Relaxed structures: BTaO4

In BTaO4, every B atom was replaced by Al or Ga. Each began in the structure of BTaO4, and the atoms and the lattice relaxed within its symmetry.

AlTaO4 (I41/amd), relaxed in PBEsol:
{"group": "I4_1/amd", "origin": 2, "cell": {"a": 6.398, "c": 6.199}, "sites": [["Al", "4b", 0, 0.25, 0.375], ["O", "16h", 0, 0.06, 0.1758], ["Ta", "4a", 0, 0.25, 0.875]]}
